Relaxed structures: GaAlN2

In GaAlN2, every Ga atom was replaced by B, Sc or In. Each began in the structure of GaAlN2, and the atoms and the lattice relaxed within its symmetry.

GaAlN2 (P3m1), relaxed in PBE (VASP):
{"group": "P3m1", "cell": {"a": 3.172, "c": 5.143}, "sites": [["Al", "1a", 0, 0, 0.4973], ["Ga", "1c", "2/3", "1/3", 0.9993], ["N", "1a", 0, 0, 0.8683], ["N", "1c", "2/3", "1/3", 0.3851]]}

BAlN2 (P3m1), relaxed in PBE (VASP):
{"group": "P3m1", "cell": {"a": 2.87, "c": 4.682}, "sites": [["Al", "1a", 0, 0, 0.495], ["B", "1c", "2/3", "1/3", 0.0147], ["N", "1a", 0, 0, 0.9004], ["N", "1c", "2/3", "1/3", 0.3399]]}

ScAlN2 (P3m1), relaxed in PBE (VASP):
{"group": "P3m1", "cell": {"a": 3.34, "c": 5.21}, "sites": [["Al", "1a", 0, 0, 0.499], ["N", "1a", 0, 0, 0.862], ["N", "1c", "2/3", "1/3", 0.4025], ["Sc", "1c", "2/3", "1/3", 0.9866]]}

InAlN2 (P3m1), relaxed in PBE (VASP):
{"group": "P3m1", "cell": {"a": 3.336, "c": 5.5}, "sites": [["Al", "1a", 0, 0, 0.5023], ["In", "1c", "2/3", "1/3", 0.002], ["N", "1a", 0, 0, 0.8431], ["N", "1c", "2/3", "1/3", 0.4026]]}

ScAlN2 (P3m1), held on the lattice of GaAlN2, relaxed in PBE (VASP):
{"group": "P3m1", "cell": {"a": 3.172, "c": 5.143}, "sites": [["Al", "1a", 0, 0, 0.4989], ["N", "1a", 0, 0, 0.8558], ["N", "1c", "2/3", "1/3", 0.4006], ["Sc", "1c", "2/3", "1/3", 0.9947]]}
